Crystal record: AgAuO3 (Cc)

AgAuO3 was modelled from Ag2O3 (Fdd2) by replacing 50% of the Ag by Au in an ordered pattern.

Method
We optimised the atoms and lattice with plane-wave HSE06 in VASP, keeping the symmetry. For comparison we relaxed it with r2SCAN (VASP) and the machine-learned potential SevenNet-l3i5.

Computing times, on virtual CPUs of a shared Intel Xeon server
Method | k-points | One run
HSE06 (VASP) | 3×3×3 | 6 min on 8 CPUs
r2SCAN (VASP) | 7×7×7 | 5.8 min on 2 CPUs
mTASK (VASP) | 7×7×7 | 9.3 min on 1 CPU
mBJ (VASP) | 7×7×7 | 52 min on 1 CPU
SevenNet-l3i5 | n/a | under 1 s on 1 CPU
One run is the wall time to compute the 10-atom cell from scratch, at fixed geometry with those k-points, plus any analysis of its bands, orbitals and charges, which differs between methods. Semilocal runs correct the energies, forces and stresses of HSE06 (VASP) for a coarse k-mesh, and a single run's time leaves them out.

The HSE06 k-mesh is coarse, which can put its gap about 0.1 eV off.

Properties
Band gap (eV): HSE06 gives 2.03, r2SCAN gives 0.78
Formation energy (eV/atom): HSE06 gives 0.128, r2SCAN gives −0.147, SevenNet-l3i5 gives 0.000
Volume per atom (Å³): HSE06 gives 13.00, r2SCAN gives 12.91, SevenNet-l3i5 gives 13.77
Bulk modulus (GPa): SevenNet-l3i5 gives 65
Harmonic-mean electron mass (m_e): r2SCAN gives 1.149

In HSE06 the gap is indirect.

Stability
At 0 K, SevenNet-l3i5 finds no imaginary vibration in a supercell of 80 atoms. In HSE06 it is unstable against its elements.

Structure
The crystal is monoclinic (Cc). Its primitive cell in JSON:
{"lattice_angstrom": [[-0.0626, 0.0, 3.8655], [-5.2111, 0.0, -1.8436], [0.0313, -6.4166, -1.9327]], "species": ["O", "O", "O", "O", "O", "O", "Au", "Au", "Ag", "Ag"], "fractional": [[0.9483, 0.006, 0.0103], [0.688, 0.506, 0.4897], [0.5614, 0.035, 0.3404], [0.1714, 0.9578, 0.6673], [0.2541, 0.4578, 0.8327], [0.971, 0.535, 0.1596], [0.9118, 0.234, 0.5894], [0.0724, 0.734, 0.9106], [0.0932, 0.7672, 0.4063], [0.437, 0.2672, 0.0937]]}